Relaxed structures: Ti5CN4

Films of Ti5CN4 with (010) faces were cut to different thicknesses. Each has the bulk's composition, and bare surfaces. The in-plane lattice was held at the bulk's, and all atoms relaxed.

The (010) surface of Ti5CN4 (Immm), 4.3 Å film, relaxed in PBE (Quantum ESPRESSO):
20
Lattice="15.075 0 0 0 3.0143 0 0 0 15.1329" pbc="T T F"
C 7.538 0 6.403
N 1.501 0 6.514
N 4.484 0 6.469
N 10.591 0 6.469
N 13.574 0 6.514
Ti 0 1.507 6.641
Ti 2.997 1.507 6.626
Ti 6.029 1.507 6.551
Ti 9.046 1.507 6.551
Ti 12.078 1.507 6.626
Ti 4.54 0 8.507
Ti 7.538 0 8.492
Ti 10.535 0 8.507
Ti 1.509 0 8.582
Ti 13.566 0 8.582
N 6.037 1.507 8.619
N 9.038 1.507 8.619
C 0 1.507 8.73
N 3.054 1.507 8.664
N 12.021 1.507 8.664

The (010) surface of Ti5CN4 (Immm), 6.4 Å film, relaxed in PBE (Quantum ESPRESSO):
30
Lattice="15.075 0 0 0 3.0143 0 0 0 17.2658" pbc="T T F"
N 1.508 0 6.446
C 7.538 0 6.435
N 13.567 0 6.446
N 4.479 0 6.462
N 10.596 0 6.462
Ti 0 1.507 6.609
Ti 3.01 1.507 6.643
Ti 6.03 1.507 6.614
Ti 9.045 1.507 6.614
Ti 12.065 1.507 6.643
Ti 1.488 0 8.633
Ti 4.533 0 8.633
Ti 7.538 0 8.633
Ti 10.542 0 8.633
Ti 13.587 0 8.633
C 0 1.507 8.633
N 3.026 1.507 8.633
N 6.032 1.507 8.633
N 9.043 1.507 8.633
N 12.049 1.507 8.633
Ti 3.01 1.507 10.623
Ti 12.065 1.507 10.623
Ti 0 1.507 10.657
Ti 6.03 1.507 10.652
Ti 9.045 1.507 10.652
N 1.508 0 10.82
N 4.479 0 10.803
C 7.538 0 10.83
N 10.596 0 10.803
N 13.567 0 10.82

The (010) surface of Ti5CN4 (Immm), 8.5 Å film, relaxed in PBE (Quantum ESPRESSO):
40
Lattice="15.075 0 0 0 3.0143 0 0 0 19.3988" pbc="T T F"
C 7.538 0 6.425
N 1.507 0 6.474
N 4.478 0 6.479
N 10.597 0 6.479
N 13.568 0 6.474
Ti 0 1.507 6.63
Ti 6.028 1.507 6.605
Ti 9.047 1.507 6.605
Ti 3.003 1.507 6.656
Ti 12.072 1.507 6.656
C 0 1.507 8.627
N 3.022 1.507 8.611
N 6.028 1.507 8.581
N 9.047 1.507 8.581
N 12.053 1.507 8.611
Ti 1.495 0 8.701
Ti 4.524 0 8.687
Ti 7.538 0 8.656
Ti 10.551 0 8.687
Ti 13.58 0 8.701
Ti 0 1.507 10.742
Ti 3.013 1.507 10.712
Ti 6.043 1.507 10.698
Ti 9.032 1.507 10.698
Ti 12.062 1.507 10.712
N 1.51 0 10.818
N 4.515 0 10.788
C 7.538 0 10.772
N 10.56 0 10.788
N 13.565 0 10.818
Ti 4.534 0 12.742
Ti 10.541 0 12.742
Ti 1.509 0 12.793
Ti 7.538 0 12.769
Ti 13.566 0 12.793
N 3.06 1.507 12.92
N 6.031 1.507 12.925
N 9.044 1.507 12.925
N 12.015 1.507 12.92
C 0 1.507 12.973
